Relaxed structures: MnCoSn4

Films of MnCoSn4 with (100) faces were cut to different thicknesses. Each has the bulk's composition, and bare surfaces. The in-plane lattice was held at the bulk's, and all atoms relaxed.

MnCoSn4 (I422), spin-polarized, relaxed in PBEsol:
{"group": "I422", "cell": {"a": 6.431, "c": 5.322}, "sites": [["Co", "2b", 0, 0, 0.5], ["Mn", "2a", 0, 0, 0], ["Sn", "8j", 0.1642, 0.3358, 0.25]]}

MnCoSn4 (I422), spin-polarized, relaxed in r2SCAN (doubtful):
{"group": "I422", "cell": {"a": 6.61, "c": 5.414}, "sites": [["Co", "2b", 0, 0, 0.5], ["Mn", "2a", 0, 0, 0], ["Sn", "8j", 0.1633, 0.3367, 0.25]]}

The (100) surface of MnCoSn4 (I422), 6.4 Å film, spin-polarized, relaxed in PBEsol:
12
Lattice="6.4311 0 0 0 5.3216 0 0 0 18.3274" pbc="T T F"
Sn 5.052 1.078 6.537
Sn 1.379 4.244 6.537
Mn 3.216 2.661 7.695
Co 3.216 0 7.917
Sn 1.045 1.357 8.421
Sn 5.386 3.965 8.421
Sn 4.26 1.304 9.906
Sn 2.171 4.018 9.906
Co 0 2.661 10.41
Mn 0 0 10.632
Sn 1.836 1.583 11.79
Sn 4.595 3.739 11.79

The (100) surface of MnCoSn4 (I422), 9.6 Å film, spin-polarized, relaxed in PBEsol:
18
Lattice="6.4311 0 0 0 5.3216 0 0 0 21.543" pbc="T T F"
Sn 5.084 1.053 6.422
Sn 1.347 4.269 6.422
Mn 3.216 2.661 7.593
Co 3.216 0 7.834
Sn 1.006 1.354 8.429
Sn 5.425 3.968 8.429
Sn 4.334 1.338 9.732
Sn 2.098 3.984 9.732
Mn 0 0 10.771
Co 0 2.661 10.771
Sn 2.098 1.338 11.811
Sn 4.334 3.984 11.811
Sn 5.425 1.354 13.114
Sn 1.006 3.968 13.114
Co 3.216 0 13.709
Mn 3.216 2.661 13.95
Sn 1.347 1.053 15.121
Sn 5.084 4.269 15.121

The (100) surface of MnCoSn4 (I422), 9.6 Å film, spin-polarized, relaxed in r2SCAN (doubtful):
18
Lattice="6.6097 0 0 0 5.4141 0 0 0 21.543" pbc="T T F"
Sn 5.269 0.922 6.328
Sn 1.341 4.492 6.328
Mn 3.305 2.707 7.359
Co 3.305 0 7.75
Sn 1.06 1.396 8.364
Sn 5.55 4.019 8.364
Sn 4.42 1.348 9.662
Sn 2.189 4.066 9.662
Mn 0 0 10.771
Co 0 2.707 10.771
Sn 2.189 1.348 11.881
Sn 4.42 4.066 11.881
Sn 5.55 1.396 13.179
Sn 1.06 4.019 13.179
Co 3.305 0 13.793
Mn 3.305 2.707 14.184
Sn 1.341 0.922 15.215
Sn 5.269 4.492 15.215

The (100) surface of MnCoSn4 (I422), 12.9 Å film, spin-polarized, relaxed in PBEsol:
24
Lattice="6.4311 0 0 0 5.3216 0 0 0 24.7585" pbc="T T F"
Sn 5.093 1.006 6.393
Sn 1.338 4.315 6.393
Mn 3.216 2.661 7.57
Co 3.216 0 7.812
Sn 1.016 1.349 8.445
Sn 5.415 3.973 8.445
Sn 4.329 1.324 9.716
Sn 2.102 3.998 9.716
Co 0 2.661 10.688
Mn 0 0 10.8
Sn 2.15 1.342 11.808
Sn 4.281 3.98 11.808
Sn 5.365 1.319 12.95
Sn 1.066 4.003 12.95
Mn 3.216 2.661 13.958
Co 3.216 0 14.071
Sn 1.113 1.337 15.043
Sn 5.318 3.984 15.043
Sn 4.232 1.312 16.313
Sn 2.199 4.01 16.313
Co 0 2.661 16.947
Mn 0 0 17.188
Sn 1.877 1.655 18.365
Sn 4.554 3.667 18.365

The (100) surface of MnCoSn4 (I422), 12.9 Å film, spin-polarized, relaxed in r2SCAN (doubtful):
24
Lattice="6.6097 0 0 0 5.4141 0 0 0 24.7585" pbc="T T F"
Sn 5.299 0.935 6.305
Sn 1.311 4.479 6.305
Mn 3.305 2.707 7.309
Co 3.305 0 7.715
Sn 1.074 1.382 8.325
Sn 5.535 4.032 8.325
Sn 4.397 1.343 9.637
Sn 2.213 4.071 9.637
Co 0 2.707 10.597
Mn 0 0 10.73
Sn 2.215 1.36 11.81
Sn 4.395 4.054 11.81
Sn 5.52 1.347 12.948
Sn 1.09 4.067 12.948
Mn 3.305 2.707 14.028
Co 3.305 0 14.161
Sn 1.092 1.364 15.122
Sn 5.517 4.05 15.122
Sn 4.379 1.325 16.433
Sn 2.231 4.089 16.433
Co 0 2.707 17.043
Mn 0 0 17.45
Sn 1.994 1.772 18.454
Sn 4.615 3.642 18.454
